Nb3W4Ta (Cmm2)

This crystal was modelled from Nb3W4Mo (Cmm2; itself made from W by substitution) by replacing Mo by Ta.

The geometry is from r2SCAN (VASP, 450 eV cutoff) under symmetry constraints. Values from PBEsol (VASP) and the machine-learned potential SevenNet-0 follow a separate relaxation.

Computing times, on virtual CPUs of a shared Intel Xeon server
Method | k-points | One run
r2SCAN (VASP) | 13×13×2 | not given
r2SCAN (GPAW) | 13×13×2 | 5.3 min on 8 CPUs
PBEsol (VASP) | 13×13×2 | not given
SCAN (VASP) | 13×13×2 | not given
SevenNet-0 | n/a | under 1 s on 1 CPU
One run is the wall time to compute the 8-atom cell from scratch, at fixed geometry with those k-points, plus any analysis of its bands, orbitals and charges, which differs between methods.

The density of states is a broadened average over interpolated bands, and can be 20% or more from the value at the Fermi level itself.

The crystal is orthorhombic (Cmm2). Its primitive cell in extended XYZ format, in Å:
8
Lattice="1.6064 -2.2863 0 1.6064 2.2863 0 0 0 18.329" pbc="T T T"
Nb 1.606 0 11.509
Nb 1.606 0 6.943
Nb 0 0 4.508
Ta 0 0 18.278
W 1.606 0 15.987
W 0 0 13.807
W 0 0 9.22
W 1.606 0 2.228

Property | Method and value
Formation energy (eV/atom) | r2SCAN gives −0.043, PBEsol gives −0.052, SevenNet-0 gives −0.136
Volume per atom (Å³) | r2SCAN gives 16.83, PBEsol gives 16.47, SevenNet-0 gives 17.19
Bulk modulus (GPa) | SevenNet-0 gives 223
Density of states at E_F (states/eV per atom) | r2SCAN gives 0.69, PBEsol gives 0.66

It has no band gap in r2SCAN, and the states at the Fermi level are mainly Nb d and W d.

At 0 K, SevenNet-0 finds no imaginary vibration in a supercell of 32 atoms.